Crystal record: CsLi3Gd2Te5 (Cmcm)

The starting structure is that of CsTb2Cu3Se5 (Cmcm), with Tb replaced by Gd, Cu replaced by Li, and Se replaced by Te.

VASP relaxed the atoms and the lattice in PBE+U, with PBE PAW potentials (Li_sv, Te, Cs_sv, Gd), a 520 eV cutoff, Gaussian smearing of 0.05 eV, U = 6 eV on Gd f and 5×5×1 k-points along the computed cell's own vectors. The spins are collinear and spin–orbit coupling is left out, so no moment has an orbital part. An atom's moment is the part within a sphere round it, so the atoms' moments needn't add up to the cell's. In a test, a search of spin orders like the one below ended with antiparallel spins for three in four known antiferromagnets, and with parallel ones for seven in eight ferromagnets.

Computing times, on virtual CPUs of a shared server
Method | k-points | Work | Runs | Total CPU time
PBE+U (VASP) | 5×5×1 | 1 cell of 22 atoms, relaxed | 5 | 13 h
A total includes any relaxation, mostly from another method's geometry, and further runs for band edges, spin states, other properties or references, whose cells and meshes can differ.

The PBE+U formation energy is against the pure elements, each relaxed by the same method. It includes the fitted corrections of Wang et al. (2021) that the Materials Project uses: −0.422 eV for each Te. In a test on known compounds, such values lay typically 0.05 eV per atom from measured enthalpies, and over 0.18 in one case of ten. It doesn't show whether the crystal is stable against other compounds.

The crystal is orthorhombic (Cmcm). Its 22-atom cell in POSCAR format:
CsLi3Gd2Te5
1.0
2.2748 -8.2772 0
2.2748 8.2772 0
0 0 18.9228
Li Te Cs Gd
6 10 2 4
Direct
0.5821 0.4179 0.0374
0.4179 0.5821 0.9626
0.352 0.648 0.25
0.648 0.352 0.75
0.5821 0.4179 0.4626
0.4179 0.5821 0.5374
0.4338 0.5662 0.387
0.8263 0.1737 0.5703
0.4338 0.5662 0.113
0.1737 0.8263 0.0703
0.8263 0.1737 0.9297
0.1737 0.8263 0.4297
0.7585 0.2415 0.25
0.2415 0.7585 0.75
0.5662 0.4338 0.887
0.5662 0.4338 0.613
0.9356 0.0644 0.75
0.0644 0.9356 0.25
0.1947 0.8053 0.9061
0.1947 0.8053 0.5939
0.8053 0.1947 0.0939
0.8053 0.1947 0.4061

Spin moments in μB, in the same order of atoms:
PBE+U: 0.00 0.00 0.00 0.00 0.00 0.00 −0.03 0.01 0.03 0.01 −0.01 −0.01 0.00 0.00 −0.03 0.03 0.00 0.00 6.88 −6.88 −6.88 6.88

Net spin moment of the 22-atom cell: PBE+U gives 0.00 μB
Formation energy: PBE+U gives −1.460 eV/atom
Volume: PBE+U gives 32.39 Å³ per atom

In PBE+U the state given has antiparallel spins that cancel, and a gap at the computed k-points. Its spins started with sizes of 7 μB on Gd. The crystal was first relaxed from a start with parallel spins, and two other patterns of signs were then tried at that geometry. The lower lay 1 meV per atom of Gd below the first state, so it was relaxed in its turn and is the one given. The first had parallel spins, with a net moment of 28.00 μB for this cell. So small a difference leaves the true order open. The relaxation kept the symmetry of the atoms and their starting spins. Any distortions of under 0.02 Å were then averaged out.